Crystal record: MgPb4Se2S3 (Imm2)

MgPb4Se2S3 was modelled from MgPb4S5 (Immm; itself made from PbS by substitution) by replacing 40% of the S by Se in an ordered pattern.

The geometry is from PBEsol (our DFT code, 420 eV cutoff) under symmetry constraints. Single-point runs followed with the hybrid HSE06 (VASP). Values from the machine-learned potential PET-MAD-S 1.6 follow a separate relaxation.

Computing times, on virtual CPUs of a shared AMD EPYC server
Method | k-points | One run
PBEsol (our DFT code) | 7×7×7 | 2.1 min on 1 CPU
r2SCAN (our DFT code) | 7×7×7 | 1.8 min on 1 CPU
TASK (VASP) | 7×7×7 | not given
PBE0 (VASP) | 4×4×4 | not given
HSE06 (VASP) | 4×4×4 | not given
PET-MAD-S 1.6 | n/a | under 1 s on 1 CPU
One run is the wall time to compute the 10-atom cell from scratch, at fixed geometry with those k-points, plus any analysis of its bands, orbitals and charges, which differs between methods.

A machine-learned potential finds that this structure, once disturbed, distorts and gains at least 7 meV per atom. Spin-orbit coupling is left out of the properties listed below, though the crystal holds Pb. The formation energy's elemental references include the S8 molecule.

The crystal is orthorhombic, Imm2 (No. 44), with a = 4.090 Å, b = 5.934 Å, c = 20.873 Å. Its sites are Mg 2a (0, 0, 0.0063); S 2b (1/2, 0, 0.4980), 2b (1/2, 0, 0.2960), 2b (1/2, 0, 0.0858); Se 2b (0, 1/2, 0.4163), 2b (0, 1/2, 0.2015); Pb 2a (0, 0, 0.4011), 2a (0, 0, 0.8047), 2a (0, 0, 0.1979), 2a (0, 0, 0.5923).

Method | Band gap (eV) | Formation energy (eV/atom) | Volume per atom (Å³) | Harmonic-mean electron mass (m_e)
PBEsol | 0.34 | −0.678 | 25.33 | 0.189
HSE06 | 0.85 | n/a | n/a | n/a
PET-MAD-S 1.6 | n/a | −0.835 | 26.20 | n/a

In PBEsol the gap is indirect; the valence edge is mainly S p, Se p and Pb s. PBE0 typically makes a semiconductor's gap 0.5 eV too wide. The hybrid PBE0 in the program VASP disagrees on the band gap, giving 1.40 eV. TASK in the program VASP disagrees on the band gap, giving 1.37 eV.

At 0 K, PBEsol finds it unstable, with imaginary vibration at the zone centre (down to 120i cm⁻¹).